Relaxed structures: MgTa2O6

Films of MgTa2O6 were cut with (010) or (110) faces. Each has the bulk's composition, and bare surfaces. Indices refer to the conventional cell of the ordered crystal (Pmn21). The in-plane lattice was held at the bulk's, and all atoms relaxed.

The (010) surface of MgTa2O6 (Pmn21), 11.0 Å film, relaxed in PBEsol:
36
Lattice="5.1513 0 0 0 7.4974 0 0 0 23.2745" pbc="T T F"
O 3.434 2.333 6.716
O 3.434 5.164 6.716
O 0.058 0 6.838
O 0.536 3.749 7.265
Ta 4.99 1.828 7.461
Ta 4.99 5.669 7.461
Mg 2.444 3.749 7.678
O 1.563 1.596 8.656
O 1.563 5.902 8.656
O 4.228 1.614 9.15
O 4.228 5.884 9.15
O 2.586 3.749 9.83
Mg 5.089 0 10.132
Ta 2.499 1.821 10.271
Ta 2.499 5.677 10.271
O 3.135 0 10.69
O 0.886 1.415 11.257
O 0.886 6.082 11.257
O 3.462 2.333 12.018
O 3.462 5.164 12.018
O 0.559 3.749 12.585
Ta 5.074 1.928 13.003
Ta 5.074 5.569 13.003
Mg 2.513 3.749 13.143
O 0.011 0 13.444
O 1.652 2.135 14.124
O 1.652 5.363 14.124
O 4.138 2.153 14.618
O 4.138 5.344 14.618
Mg 5.02 0 15.596
Ta 2.414 1.921 15.813
Ta 2.414 5.577 15.813
O 3.112 0 16.01
O 2.633 3.749 16.437
O 0.858 1.415 16.559
O 0.858 6.082 16.559

The (110) surface of MgTa2O6 (Pmn21), 8.9 Å film, relaxed in PBEsol:
36
Lattice="9.2931 0 0 0 5.1513 0 0 0 21.5503" pbc="T T F"
O 4.05 2.514 6.05
O 8.071 3.895 6.618
O 1.424 0.029 7.104
Mg 7.276 2.521 7.696
Ta 8.997 5.069 7.663
Ta 4.042 2.38 7.771
O 9.094 1.849 8.246
O 4.279 0.567 8.26
O 6.953 0.611 8.309
O 5.597 3.293 8.411
O 2.421 2.975 8.611
Mg 2.517 4.941 8.687
O 0.014 4.198 9.283
Ta 5.769 5.011 9.584
Ta 0.761 2.452 9.798
O 1.837 0.877 10.213
O 4.019 4.538 10.471
O 6.829 3.903 10.722
O 5.929 1.328 10.828
O 8.739 1.962 11.079
O 1.628 3.453 11.337
Ta 2.704 5.027 11.752
Ta 6.989 2.436 11.966
O 3.45 1.622 12.267
O 1.044 0.4 12.939
Mg 0.948 2.365 12.863
O 7.161 0.718 13.139
O 5.805 3.187 13.242
O 8.479 3.143 13.29
O 3.664 4.425 13.304
Ta 8.716 4.956 13.78
Ta 3.761 2.493 13.888
Mg 5.482 5.096 13.855
O 2.041 2.605 14.446
O 4.687 1.32 14.933
O 8.708 5.089 15.5
